Relaxed structures: Cs4ZnAs2

One point defect at a time was put into Cs4ZnAs2: Zn vacancy; Cs vacancy (4-fold site). The perfect cell has 28 atoms. Its lattice was held, and the atoms relaxed.

Cs4ZnAs2 (R-3m), relaxed in r2SCAN:
{"group": "R-3m", "cell": {"a": 6.275, "c": 28.288}, "sites": [["As", "6c", 0, 0, 0.0809], ["Cs", "6c", 0, 0, 0.2084], ["Cs", "6c", 0, 0, 0.3746], ["Zn", "3a", 0, 0, 0]]}

Cs4ZnAs2 (R-3m), relaxed in r2SCAN+D4:
{"group": "R-3m", "cell": {"a": 6.248, "c": 28.195}, "sites": [["As", "6c", 0, 0, 0.0811], ["Cs", "6c", 0, 0, 0.2085], ["Cs", "6c", 0, 0, 0.3745], ["Zn", "3a", 0, 0, 0]]}

A neutral Zn vacancy in Cs4ZnAs2 (R-3m), 28-atom cell, relaxed in r2SCAN:
{"group": "R-3m", "cell": {"a": 12.55, "c": 28.288}, "sites": [["As", "6c", 0, 0, 0.0459], ["As", "18h", 0.0018, 0.5009, 0.9189], ["Cs", "6c", 0, 0, 0.2104], ["Cs", "6c", 0, 0, 0.3774], ["Cs", "18h", 0.0058, 0.5029, 0.6361], ["Cs", "18h", 0.0064, 0.5032, 0.7895], ["Zn", "9e", 0, 0.5, 0]]}

A neutral Zn vacancy in Cs4ZnAs2 (R-3m), 28-atom cell, relaxed in PBEsol:
{"group": "R-3m", "cell": {"a": 12.317, "c": 27.921}, "sites": [["As", "6c", 0, 0, 0.0459], ["As", "18h", 0.0016, 0.5008, 0.9178], ["Cs", "6c", 0, 0, 0.2124], ["Cs", "6c", 0, 0, 0.379], ["Cs", "18h", 0.0056, 0.5028, 0.6356], ["Cs", "18h", 0.0071, 0.5036, 0.7893], ["Zn", "9e", 0, 0.5, 0]]}

A neutral Zn vacancy in Cs4ZnAs2 (R-3m), 28-atom cell, relaxed in r2SCAN+D4:
{"group": "R-3m", "cell": {"a": 12.495, "c": 28.195}, "sites": [["As", "6c", 0, 0, 0.0461], ["As", "18h", 0.0023, 0.5012, 0.9187], ["Cs", "6c", 0, 0, 0.2089], ["Cs", "6c", 0, 0, 0.3766], ["Cs", "18h", 0.0055, 0.5027, 0.6361], ["Cs", "18h", 0.0062, 0.5031, 0.7893], ["Zn", "9e", 0, 0.5, 0]]}

A neutral Cs vacancy (4-fold site) in Cs4ZnAs2 (R-3m), 28-atom cell, spin-polarized, relaxed in r2SCAN:
{"group": "R3m", "cell": {"a": 12.55, "c": 28.288}, "sites": [["As", "3a", 0, 0, 0.0749], ["As", "3a", 0, 0, 0.9137], ["As", "9b", 0.0008, 0.5004, 0.0842], ["As", "9b", 0.1745, 0.349, 0.2564], ["Cs", "3a", 0, 0, 0.3815], ["Cs", "3a", 0, 0, 0.6321], ["Cs", "3a", 0, 0, 0.7893], ["Cs", "9b", 0.0047, 0.5024, 0.2097], ["Cs", "9b", 0.021, 0.5105, 0.7962], ["Cs", "9b", 0.1683, 0.3366, 0.705], ["Cs", "9b", 0.176, 0.352, 0.9469], ["Zn", "3a", 0, 0, 0.9943], ["Zn", "9b", 0.168, 0.3359, 0.3369]]}

A neutral Cs vacancy (4-fold site) in Cs4ZnAs2 (R-3m), 28-atom cell, spin-polarized, relaxed in PBEsol:
{"group": "R3m", "cell": {"a": 12.317, "c": 27.921}, "sites": [["As", "3a", 0, 0, 0.0761], ["As", "3a", 0, 0, 0.9127], ["As", "9b", 0.0007, 0.5004, 0.0852], ["As", "9b", 0.1743, 0.3486, 0.2551], ["Cs", "3a", 0, 0, 0.3836], ["Cs", "3a", 0, 0, 0.6307], ["Cs", "3a", 0, 0, 0.7892], ["Cs", "9b", 0.0044, 0.5022, 0.2099], ["Cs", "9b", 0.0206, 0.5103, 0.796], ["Cs", "9b", 0.1682, 0.3363, 0.7061], ["Cs", "9b", 0.1762, 0.3523, 0.9461], ["Zn", "3a", 0, 0, 0.9944], ["Zn", "9b", 0.1679, 0.3358, 0.3367]]}

A neutral Cs vacancy (4-fold site) in Cs4ZnAs2 (R-3m), 28-atom cell, spin-polarized, relaxed in r2SCAN+D4:
{"group": "R3m", "cell": {"a": 12.495, "c": 28.195}, "sites": [["As", "3a", 0, 0, 0.0752], ["As", "3a", 0, 0, 0.9137], ["As", "9b", 0.0009, 0.5005, 0.0843], ["As", "9b", 0.1744, 0.3488, 0.2562], ["Cs", "3a", 0, 0, 0.381], ["Cs", "3a", 0, 0, 0.6323], ["Cs", "3a", 0, 0, 0.7892], ["Cs", "9b", 0.0047, 0.5023, 0.2098], ["Cs", "9b", 0.0205, 0.5102, 0.7961], ["Cs", "9b", 0.1683, 0.3366, 0.7049], ["Cs", "9b", 0.1758, 0.3515, 0.947], ["Zn", "3a", 0, 0, 0.9944], ["Zn", "9b", 0.1679, 0.3358, 0.3368]]}
